Relaxed structures: GeSiCSn

In GeSiCSn, one Ge atom in 8 was replaced by Al, Ga or In. All runs used one cell of 32 atoms, in which the atoms and the lattice relaxed.

Al substituting for Ge in GeSiCSn (P63mc), 1 in 8, relaxed in r2SCAN (VASP):
{"group": "P3m1", "cell": {"a": 7.417, "c": 12.462}, "sites": [["Al", "1a", 0, 0, 0.5034], ["C", "1b", "1/3", "2/3", 0.2365], ["C", "1c", "2/3", "1/3", 0.7367], ["C", "3d", 0.1677, 0.3354, 0.7389], ["C", "3d", 0.3346, 0.1673, 0.2345], ["Ge", "1a", 0, 0, 0.0076], ["Ge", "3d", 0.0002, 0.5001, 0.0075], ["Ge", "3d", 0.0019, 0.501, 0.5082], ["Si", "1b", "1/3", "2/3", 0.0836], ["Si", "1c", "2/3", "1/3", 0.5835], ["Si", "3d", 0.1661, 0.3322, 0.5866], ["Si", "3d", 0.3341, 0.1671, 0.0826], ["Sn", "1a", 0, 0, 0.2945], ["Sn", "1a", 0, 0, 0.796], ["Sn", "3d", 0, 0.5, 0.7969], ["Sn", "3d", 0.5005, 0.0009, 0.2949]]}

Al substituting for Ge in GeSiCSn (P63mc), 1 in 8, relaxed in PBEsol (VASP):
{"group": "P3m1", "cell": {"a": 7.392, "c": 12.442}, "sites": [["Al", "1a", 0, 0, 0.5019], ["C", "1b", "1/3", "2/3", 0.2371], ["C", "1c", "2/3", "1/3", 0.737], ["C", "3d", 0.1676, 0.3352, 0.7396], ["C", "3d", 0.3348, 0.1674, 0.2351], ["Ge", "1a", 0, 0, 0.0072], ["Ge", "3d", 0.0003, 0.5002, 0.0069], ["Ge", "3d", 0.0026, 0.5013, 0.5078], ["Si", "1b", "1/3", "2/3", 0.0839], ["Si", "1c", "2/3", "1/3", 0.5833], ["Si", "3d", 0.1655, 0.331, 0.587], ["Si", "3d", 0.3343, 0.1671, 0.0828], ["Sn", "1a", 0, 0, 0.2934], ["Sn", "1a", 0, 0, 0.7958], ["Sn", "3d", 0.5001, 0.0001, 0.7965], ["Sn", "3d", 0.5004, 0.0008, 0.2949]]}

Ga substituting for Ge in GeSiCSn (P63mc), 1 in 8, relaxed in r2SCAN (VASP):
{"group": "P3m1", "cell": {"a": 7.412, "c": 12.421}, "sites": [["C", "1b", "1/3", "2/3", 0.2367], ["C", "1c", "2/3", "1/3", 0.7365], ["C", "3d", 0.1672, 0.3344, 0.7377], ["C", "3d", 0.3337, 0.1668, 0.2358], ["Ga", "1a", 0, 0, 0.5051], ["Ge", "1a", 0, 0, 0.0076], ["Ge", "3d", 0.0021, 0.501, 0.5081], ["Ge", "3d", 0.5001, 0.0001, 0.0075], ["Si", "1b", "1/3", "2/3", 0.0835], ["Si", "1c", "2/3", "1/3", 0.583], ["Si", "3d", 0.1649, 0.3298, 0.5848], ["Si", "3d", 0.3337, 0.1668, 0.0834], ["Sn", "1a", 0, 0, 0.298], ["Sn", "1a", 0, 0, 0.7957], ["Sn", "3d", 0.0002, 0.5001, 0.796], ["Sn", "3d", 0.5004, 0.0009, 0.2954]]}

Ga substituting for Ge in GeSiCSn (P63mc), 1 in 8, relaxed in PBEsol (VASP):
{"group": "P3m1", "cell": {"a": 7.387, "c": 12.401}, "sites": [["C", "1b", "1/3", "2/3", 0.2374], ["C", "1c", "2/3", "1/3", 0.7369], ["C", "3d", 0.1671, 0.3342, 0.7382], ["C", "3d", 0.3337, 0.1669, 0.2365], ["Ga", "1a", 0, 0, 0.5041], ["Ge", "1a", 0, 0, 0.0071], ["Ge", "3d", 0.0026, 0.5013, 0.5078], ["Ge", "3d", 0.5, 0.0001, 0.0069], ["Si", "1b", "1/3", "2/3", 0.0839], ["Si", "1c", "2/3", "1/3", 0.583], ["Si", "3d", 0.1644, 0.3288, 0.5849], ["Si", "3d", 0.3337, 0.1669, 0.0837], ["Sn", "1a", 0, 0, 0.2975], ["Sn", "1a", 0, 0, 0.7954], ["Sn", "3d", 0.0002, 0.5001, 0.7956], ["Sn", "3d", 0.5004, 0.0008, 0.2954]]}

In substituting for Ge in GeSiCSn (P63mc), 1 in 8, relaxed in r2SCAN (VASP):
{"group": "P3m1", "cell": {"a": 7.445, "c": 12.51}, "sites": [["C", "1b", "1/3", "2/3", 0.2364], ["C", "1c", "2/3", "1/3", 0.7381], ["C", "3d", 0.1685, 0.337, 0.7405], ["C", "3d", 0.3364, 0.1682, 0.2328], ["Ge", "1a", 0, 0, 0.0079], ["Ge", "3d", 0.0002, 0.5001, 0.5086], ["Ge", "3d", 0.0007, 0.5004, 0.0082], ["In", "1a", 0, 0, 0.4986], ["Si", "1b", "1/3", "2/3", 0.0832], ["Si", "1c", "2/3", "1/3", 0.5852], ["Si", "3d", 0.1713, 0.3426, 0.5896], ["Si", "3d", 0.3352, 0.1676, 0.0808], ["Sn", "1a", 0, 0, 0.2861], ["Sn", "1a", 0, 0, 0.7964], ["Sn", "3d", 0.5001, 0.0002, 0.7988], ["Sn", "3d", 0.5004, 0.0009, 0.294]]}

In substituting for Ge in GeSiCSn (P63mc), 1 in 8, relaxed in PBEsol (VASP):
{"group": "P3m1", "cell": {"a": 7.417, "c": 12.499}, "sites": [["C", "1b", "1/3", "2/3", 0.2374], ["C", "1c", "2/3", "1/3", 0.7386], ["C", "3d", 0.1684, 0.3368, 0.741], ["C", "3d", 0.3365, 0.1683, 0.2333], ["Ge", "1a", 0, 0, 0.0075], ["Ge", "3d", 0.0012, 0.5006, 0.0076], ["Ge", "3d", 0.5, 0, 0.5079], ["In", "1a", 0, 0, 0.4975], ["Si", "1b", "1/3", "2/3", 0.0842], ["Si", "1c", "2/3", "1/3", 0.5856], ["Si", "3d", 0.1711, 0.3423, 0.59], ["Si", "3d", 0.3354, 0.1677, 0.0812], ["Sn", "1a", 0, 0, 0.2853], ["Sn", "1a", 0, 0, 0.7961], ["Sn", "3d", 0.5002, 0.0003, 0.7984], ["Sn", "3d", 0.5005, 0.001, 0.2938]]}
